Relaxed structures: GaN

In GaN, one Ga atom in 27 was replaced by Na or Ta. All runs used one cell of 54 atoms, in which the atoms and the lattice relaxed.

GaN (Fm-3m), relaxed in r2SCAN+D3(BJ)-ATM+SOC (our DFT code):
{"group": "Fm-3m", "cell": {"a": 4.207}, "sites": [["Ga", "4a", 0, 0, 0], ["N", "4b", 0, 0, 0.5]]}

Na substituting for Ga in GaN (Fm-3m), 1 in 27, relaxed in r2SCAN (our DFT code):
{"group": "Fm-3m", "cell": {"a": 12.689}, "sites": [["Ga", "24e", 0, 0, 0.3329], ["Ga", "32f", 0.1665, 0.1665, 0.3335], ["Ga", "48h", 0, 0.165, 0.165], ["N", "4b", 0, 0, 0.5], ["N", "24e", 0, 0, 0.1777], ["N", "32f", 0.1671, 0.1671, 0.1671], ["N", "48i", 0, 0.1676, 0.3324], ["Na", "4a", 0, 0, 0]]}

Na substituting for Ga in GaN (Fm-3m), 1 in 27, relaxed in PBEsol (Quantum ESPRESSO):
{"group": "Fm-3m", "cell": {"a": 12.703}, "sites": [["Ga", "24e", 0, 0, 0.333], ["Ga", "32f", 0.1665, 0.1665, 0.3335], ["Ga", "48h", 0, 0.1651, 0.1651], ["N", "4b", 0, 0, 0.5], ["N", "24e", 0, 0, 0.178], ["N", "32f", 0.1671, 0.1671, 0.1671], ["N", "48i", 0, 0.1677, 0.3323], ["Na", "4a", 0, 0, 0]]}

Na substituting for Ga in GaN (Fm-3m), 1 in 27, relaxed in r2SCAN+D3(BJ)-ATM+SOC (our DFT code):
{"group": "Fm-3m", "cell": {"a": 12.659}, "sites": [["Ga", "24e", 0, 0, 0.333], ["Ga", "32f", 0.1665, 0.1665, 0.3335], ["Ga", "48h", 0, 0.165, 0.165], ["N", "4b", 0, 0, 0.5], ["N", "24e", 0, 0, 0.1776], ["N", "32f", 0.1671, 0.1671, 0.1671], ["N", "48i", 0, 0.1676, 0.3324], ["Na", "4a", 0, 0, 0]]}

Ta substituting for Ga in GaN (Fm-3m), 1 in 27, relaxed in r2SCAN (our DFT code):
{"group": "Fm-3m", "cell": {"a": 12.749}, "sites": [["Ga", "24e", 0, 0, 0.3342], ["Ga", "32f", 0.1667, 0.1667, 0.3333], ["Ga", "48h", 0, 0.1692, 0.1692], ["N", "4b", 0, 0, 0.5], ["N", "24e", 0, 0, 0.1658], ["N", "32f", 0.166, 0.166, 0.166], ["N", "48i", 0, 0.1662, 0.3338], ["Ta", "4a", 0, 0, 0]]}

Ta substituting for Ga in GaN (Fm-3m), 1 in 27, relaxed in PBEsol (Quantum ESPRESSO):
{"group": "Fm-3m", "cell": {"a": 12.762}, "sites": [["Ga", "24e", 0, 0, 0.3341], ["Ga", "32f", 0.1667, 0.1667, 0.3333], ["Ga", "48h", 0, 0.1693, 0.1693], ["N", "4b", 0, 0, 0.5], ["N", "24e", 0, 0, 0.1652], ["N", "32f", 0.1659, 0.1659, 0.1659], ["N", "48i", 0, 0.1662, 0.3338], ["Ta", "4a", 0, 0, 0]]}

Ta substituting for Ga in GaN (Fm-3m), 1 in 27, relaxed in r2SCAN+D3(BJ)-ATM+SOC (our DFT code):
{"group": "Fm-3m", "cell": {"a": 12.713}, "sites": [["Ga", "24e", 0, 0, 0.334], ["Ga", "32f", 0.1667, 0.1667, 0.3333], ["Ga", "48h", 0, 0.1691, 0.1691], ["N", "4b", 0, 0, 0.5], ["N", "24e", 0, 0, 0.1664], ["N", "32f", 0.1661, 0.1661, 0.1661], ["N", "48i", 0, 0.1663, 0.3337], ["Ta", "4a", 0, 0, 0]]}
